Relaxed structures: Sr2GaSbO6

In Sr2GaSbO6, a fraction x of the Sr atoms was replaced by Ca. Every composition used one cell of 10 atoms with 2 of these sites, and the atoms and the lattice relaxed.

Sr2GaSbO6 (I4/m), relaxed in mBEEF (VASP):
{"group": "I4/m", "cell": {"a": 5.559, "c": 8.007}, "sites": [["Ga", "2a", 0, 0, 0], ["O", "4e", 0, 0, 0.2529], ["O", "8h", 0.2152, 0.7158, 0.5], ["Sb", "2b", 0, 0, 0.5], ["Sr", "4d", 0, 0.5, 0.25]]}

Sr2GaSbO6 (I4/m), relaxed in r2SCAN+D3(BJ) (our DFT code):
{"group": "I4/m", "cell": {"a": 5.517, "c": 7.936}, "sites": [["Ga", "2a", 0, 0, 0], ["O", "4e", 0, 0, 0.2511], ["O", "8h", 0.2149, 0.2846, 0], ["Sb", "2b", 0, 0, 0.5], ["Sr", "4d", 0, 0.5, 0.25]]}

SrCaGaSbO6 (I-4), unstable to distortion according to a learned potential, relaxed in mBEEF (VASP):
{"group": "I-4", "cell": {"a": 5.493, "c": 7.987}, "sites": [["Ca", "2c", 0, 0.5, 0.25], ["Ga", "2a", 0, 0, 0], ["O", "4e", 0, 0, 0.2527], ["O", "8g", 0.2008, 0.2991, 0.0084], ["Sb", "2b", 0, 0, 0.5], ["Sr", "2d", 0, 0.5, 0.75]]}

SrCaGaSbO6 (I-4), unstable to distortion according to a learned potential, relaxed in r2SCAN+D3(BJ) (our DFT code):
{"group": "I-4", "cell": {"a": 5.439, "c": 7.927}, "sites": [["Ca", "2c", 0, 0.5, 0.25], ["Ga", "2a", 0, 0, 0], ["O", "4e", 0, 0, 0.251], ["O", "8g", 0.1969, 0.3022, 0.0099], ["Sb", "2b", 0, 0, 0.5], ["Sr", "2d", 0, 0.5, 0.75]]}

Ca2GaSbO6 (I4/m), unstable to distortion according to a learned potential, relaxed in PBEsol (our DFT code):
{"group": "I4/m", "cell": {"a": 5.394, "c": 7.898}, "sites": [["Ca", "4d", 0, 0.5, 0.25], ["Ga", "2a", 0, 0, 0], ["O", "4e", 0, 0, 0.2499], ["O", "8h", 0.1831, 0.3154, 0], ["Sb", "2b", 0, 0, 0.5]]}

Ca2GaSbO6 (I4/m), unstable to distortion according to a learned potential, relaxed in mBEEF (VASP):
{"group": "I4/m", "cell": {"a": 5.423, "c": 7.942}, "sites": [["Ca", "4d", 0, 0.5, 0.25], ["Ga", "2a", 0, 0, 0], ["O", "4e", 0, 0, 0.2521], ["O", "8h", 0.1902, 0.3098, 0], ["Sb", "2b", 0, 0, 0.5]]}

Ca2GaSbO6 (I4/m), unstable to distortion according to a learned potential, relaxed in r2SCAN+D3(BJ) (our DFT code):
{"group": "I4/m", "cell": {"a": 5.377, "c": 7.86}, "sites": [["Ca", "4d", 0, 0.5, 0.25], ["Ga", "2a", 0, 0, 0], ["O", "4e", 0, 0, 0.2502], ["O", "8h", 0.1865, 0.3127, 0], ["Sb", "2b", 0, 0, 0.5]]}
